Relaxed structures: Ca2CoNiN2

In Ca2CoNiN2, one Co atom in 4 was replaced by Fe, Os or Ir. All runs used one cell of 24 atoms, in which the atoms and the lattice relaxed.

Ca2CoNiN2 (Pmmm), relaxed in PBEsol:
{"group": "Pmmm", "cell": {"a": 3.474, "b": 3.501, "c": 7.035}, "sites": [["Ca", "2q", 0, 0, 0.2507], ["Co", "1h", 0.5, 0.5, 0.5], ["N", "1b", 0.5, 0, 0], ["N", "1g", 0, 0.5, 0.5], ["Ni", "1f", 0.5, 0.5, 0]]}

Fe substituting for Co in Ca2CoNiN2 (Pmmm), 1 in 4, spin-polarized, relaxed in PBEsol (doubtful):
{"group": "Fmmm", "cell": {"a": 7.006, "b": 14.009, "c": 14.051}, "sites": [["Ca", "32p", 0.2492, 0.1256, 0.3746], ["Co", "4b", 0, 0, 0.5], ["Co", "8i", 0, 0, 0.251], ["Fe", "4a", 0, 0, 0], ["N", "8e", 0.25, 0.25, 0], ["N", "8f", 0.25, 0.25, 0.25], ["N", "8i", 0, 0, 0.126], ["N", "8i", 0, 0, 0.3757], ["Ni", "8c", 0, 0.25, 0.25], ["Ni", "8h", 0, 0.2489, 0]]}

Os substituting for Co in Ca2CoNiN2 (Pmmm), 1 in 4, spin-polarized, relaxed in r2SCAN (doubtful: the cells may be in different spin or electronic states, so their differences needn't come from the stated change):
{"group": "Fmmm", "cell": {"a": 7.048, "b": 14.091, "c": 14.518}, "sites": [["Ca", "32p", 0.2478, 0.1271, 0.3763], ["Co", "4b", 0, 0, 0.5], ["Co", "8i", 0, 0, 0.2514], ["N", "8e", 0.25, 0.25, 0], ["N", "8f", 0.25, 0.25, 0.25], ["N", "8i", 0, 0, 0.1276], ["N", "8i", 0, 0, 0.3755], ["Ni", "8c", 0, 0.25, 0.25], ["Ni", "8h", 0, 0.2497, 0], ["Os", "4a", 0, 0, 0]]}

Os substituting for Co in Ca2CoNiN2 (Pmmm), 1 in 4, spin-polarized, relaxed in PBEsol (doubtful):
{"group": "Fmmm", "cell": {"a": 6.994, "b": 14.099, "c": 14.193}, "sites": [["Ca", "32p", 0.2486, 0.1261, 0.3752], ["Co", "4b", 0, 0, 0.5], ["Co", "8i", 0, 0, 0.2544], ["N", "8e", 0.25, 0.25, 0], ["N", "8f", 0.25, 0.25, 0.25], ["N", "8i", 0, 0, 0.1313], ["N", "8i", 0, 0, 0.377], ["Ni", "8c", 0, 0.25, 0.25], ["Ni", "8h", 0, 0.2484, 0], ["Os", "4a", 0, 0, 0]]}

Ir substituting for Co in Ca2CoNiN2 (Pmmm), 1 in 4, spin-polarized, relaxed in r2SCAN (doubtful: the cells may be in different spin or electronic states, so their differences needn't come from the stated change):
{"group": "Fmmm", "cell": {"a": 7.025, "b": 14.138, "c": 14.437}, "sites": [["Ca", "32p", 0.2484, 0.1264, 0.3745], ["Co", "4b", 0, 0, 0.5], ["Co", "8i", 0, 0, 0.2513], ["Ir", "4a", 0, 0, 0], ["N", "8e", 0.25, 0.25, 0], ["N", "8f", 0.25, 0.25, 0.25], ["N", "8i", 0, 0, 0.1303], ["N", "8i", 0, 0, 0.374], ["Ni", "8c", 0, 0.25, 0.25], ["Ni", "8h", 0, 0.2486, 0.5]]}

Ir substituting for Co in Ca2CoNiN2 (Pmmm), 1 in 4, spin-polarized, relaxed in PBEsol (doubtful):
{"group": "Fmmm", "cell": {"a": 7.003, "b": 14.059, "c": 14.171}, "sites": [["Ca", "32p", 0.2488, 0.126, 0.3748], ["Co", "4b", 0, 0, 0.5], ["Co", "8i", 0, 0, 0.254], ["Ir", "4a", 0, 0, 0], ["N", "8e", 0.25, 0.25, 0], ["N", "8f", 0.25, 0.25, 0.25], ["N", "8i", 0, 0, 0.1326], ["N", "8i", 0, 0, 0.3767], ["Ni", "8c", 0, 0.25, 0.25], ["Ni", "8h", 0, 0.2494, 0]]}
